Relaxed structures: FeAl2O4

One point defect at a time was put into FeAl2O4: Fe vacancy; O interstitial. The perfect cell has 28 atoms. Its lattice was held, and the atoms relaxed.

FeAl2O4 (Fd-3m), spin-polarized, relaxed in PBE (VASP):
{"group": "Fd-3m", "origin": 2, "cell": {"a": 8.208}, "sites": [["Al", "16c", 0, 0, 0], ["Fe", "8b", 0.125, 0.125, 0.625], ["O", "32e", 0.015, 0.015, 0.235]]}

A neutral Fe vacancy in FeAl2O4 (Fd-3m), 28-atom cell, spin-polarized, relaxed in PBE (VASP):
{"group": "P-4m2", "cell": {"a": 5.804, "c": 8.208}, "sites": [["Al", "4j", 0, 0.247, 0.631], ["Al", "4k", 0.2369, 0.5, 0.8772], ["Fe", "1c", 0.5, 0.5, 0.5], ["Fe", "2g", 0, 0.5, 0.2441], ["O", "4j", 0, 0.2257, 0.3905], ["O", "4j", 0, 0.2843, 0.8521], ["O", "4k", 0.2278, 0.5, 0.6302], ["O", "4k", 0.2799, 0.5, 0.1133]]}
